Relaxed structures: InNF

In InNF, every In atom was replaced by Al or Ga. Each began in the structure of InNF, and the atoms and the lattice relaxed within its symmetry.

InNF (C2/m), unstable to distortion according to a learned potential, relaxed in rVV10 (our DFT code) (doubtful):
{"group": "C2/m", "cell": {"a": 5.226, "b": 5.097, "c": 9.702, "beta": 104.86}, "sites": [["F", "4i", 0.2178, 0.5, 0.4191], ["In", "4i", 0.1559, 0, 0.3314], ["N", "4g", 0, 0.3915, 0]]}

InNF (C2/m), unstable to distortion according to a learned potential, relaxed in optB86b-vdW (VASP):
{"group": "C2/m", "cell": {"a": 5.218, "b": 5.039, "c": 9.745, "beta": 104.55}, "sites": [["F", "4i", 0.2206, 0.5, 0.4219], ["In", "4i", 0.1538, 0, 0.3325], ["N", "4g", 0, 0.3895, 0]]}

InNF (C2/m), unstable to distortion according to a learned potential, relaxed in r2SCAN+rVV10 (VASP):
{"group": "C2/m", "cell": {"a": 5.211, "b": 4.847, "c": 9.82, "beta": 102.96}, "sites": [["F", "4i", 0.2377, 0.5, 0.4288], ["In", "4i", 0.1331, 0, 0.3322], ["N", "4g", 0, 0.3856, 0]]}

InNF (C2/m), unstable to distortion according to a learned potential, relaxed in sX-LDA (VASP) (doubtful: it relaxed to a cell whose proportions differ from the given one's by over 8%):
{"group": "C2/m", "cell": {"a": 5.346, "b": 4.69, "c": 9.819, "beta": 102.37}, "sites": [["F", "4i", 0.2456, 0, 0.5687], ["In", "4i", 0.1263, 0, 0.3349], ["N", "4g", 0, 0.3833, 0]]}

AlNF (C2/m), unstable to distortion according to a learned potential, relaxed in rVV10 (our DFT code) (doubtful):
{"group": "C2/m", "cell": {"a": 4.983, "b": 5.603, "c": 9.389, "beta": 97.31}, "sites": [["Al", "4i", 0.066, 0, 0.3432], ["F", "4i", 0.2342, 0, 0.5451], ["N", "4g", 0, 0.4013, 0]]}

AlNF (C2/m), unstable to distortion according to a learned potential, relaxed in optB86b-vdW (VASP):
{"group": "C2/m", "cell": {"a": 4.932, "b": 5.496, "c": 9.465, "beta": 97.14}, "sites": [["Al", "4i", 0.0621, 0, 0.3442], ["F", "4i", 0.2351, 0, 0.5423], ["N", "4g", 0, 0.3987, 0]]}

AlNF (C2/m), unstable to distortion according to a learned potential, relaxed in r2SCAN+rVV10 (VASP):
{"group": "C2/m", "cell": {"a": 4.8, "b": 5.355, "c": 9.486, "beta": 96.03}, "sites": [["Al", "4i", 0.0499, 0, 0.3446], ["F", "4i", 0.2368, 0, 0.5342], ["N", "4g", 0, 0.3965, 0]]}

AlNF (C2/m), unstable to distortion according to a learned potential, relaxed in sX-LDA (VASP):
{"group": "C2/m", "cell": {"a": 4.711, "b": 5.329, "c": 9.279, "beta": 96.11}, "sites": [["Al", "4i", 0.0492, 0, 0.3447], ["F", "4i", 0.2354, 0, 0.5338], ["N", "4g", 0, 0.3973, 0]]}

AlNF (C2/m), unstable to distortion according to a learned potential, relaxed in LDA (CP2K):
{"group": "C2/m", "cell": {"a": 4.677, "b": 5.033, "c": 8.979, "beta": 98.29}, "sites": [["Al", "4i", 0.0659, 0, 0.3357], ["F", "4i", 0.2447, 0, 0.5478], ["N", "4g", 0, 0.3892, 0]]}

GaNF (C2/m), unstable to distortion according to a learned potential, relaxed in optB86b-vdW (VASP):
{"group": "C2/m", "cell": {"a": 5.195, "b": 4.951, "c": 9.13, "beta": 103.27}, "sites": [["F", "4i", 0.245, 0.5, 0.4227], ["Ga", "4i", 0.1327, 0, 0.3409], ["N", "4g", 0, 0.3876, 0]]}

GaNF (C2/m), unstable to distortion according to a learned potential, relaxed in r2SCAN+rVV10 (VASP):
{"group": "C2/m", "cell": {"a": 5.061, "b": 4.872, "c": 9.176, "beta": 102.65}, "sites": [["F", "4i", 0.2479, 0.5, 0.43], ["Ga", "4i", 0.1187, 0, 0.34], ["N", "4g", 0, 0.3862, 0]]}

GaNF (C2/m), unstable to distortion according to a learned potential, relaxed in sX-LDA (VASP):
{"group": "C2/m", "cell": {"a": 5.018, "b": 4.805, "c": 9.131, "beta": 101.56}, "sites": [["F", "4i", 0.2435, 0, 0.5669], ["Ga", "4i", 0.1181, 0, 0.3412], ["N", "4g", 0, 0.3861, 0]]}

GaNF (C2/m), unstable to distortion according to a learned potential, relaxed in LDA (CP2K):
{"group": "C2/m", "cell": {"a": 4.922, "b": 4.703, "c": 8.653, "beta": 103.92}, "sites": [["F", "4i", 0.2338, 0.5, 0.42], ["Ga", "4i", 0.135, 0, 0.3313], ["N", "4g", 0, 0.3816, 0]]}

AlNF (C2/m), held on the lattice of InNF, relaxed in rVV10 (our DFT code) (doubtful):
{"group": "C2/m", "cell": {"a": 5.226, "b": 5.097, "c": 9.704, "beta": 104.87}, "sites": [["Al", "4i", 0.0364, 0, 0.3441], ["F", "4i", 0.234, 0, 0.5496], ["N", "4g", 0, 0.3915, 0]]}

AlNF (C2/m), held on the lattice of InNF, relaxed in optB86b-vdW (VASP):
{"group": "C2/m", "cell": {"a": 5.246, "b": 5.025, "c": 9.748, "beta": 104.23}, "sites": [["Al", "4i", 0.0355, 0, 0.3453], ["F", "4i", 0.2307, 0, 0.5467], ["N", "4g", 0, 0.3892, 0]]}

AlNF (C2/m), held on the lattice of InNF, relaxed in r2SCAN+rVV10 (VASP):
{"group": "C2/m", "cell": {"a": 5.215, "b": 4.845, "c": 9.821, "beta": 102.92}, "sites": [["Al", "4i", 0.0231, 0, 0.3467], ["F", "4i", 0.2258, 0, 0.5392], ["N", "4g", 0, 0.3856, 0]]}

AlNF (C2/m), held on the lattice of InNF, relaxed in sX-LDA (VASP) (doubtful: it relaxed to a cell whose proportions differ from the given one's by over 8%):
{"group": "C2/m", "cell": {"a": 5.324, "b": 4.695, "c": 9.805, "beta": 102.6}, "sites": [["Al", "4i", 0.0242, 0, 0.3499], ["F", "4i", 0.2148, 0, 0.539], ["N", "4g", 0, 0.3834, 0]]}

AlNF (C2/m), held on the lattice of InNF, relaxed in LDA (CP2K):
{"group": "C2/m", "cell": {"a": 4.96, "b": 4.888, "c": 9.27, "beta": 105.26}, "sites": [["Al", "4i", 0.0407, 0, 0.3389], ["F", "4i", 0.2428, 0, 0.5504], ["N", "4g", 0, 0.3859, 0]]}
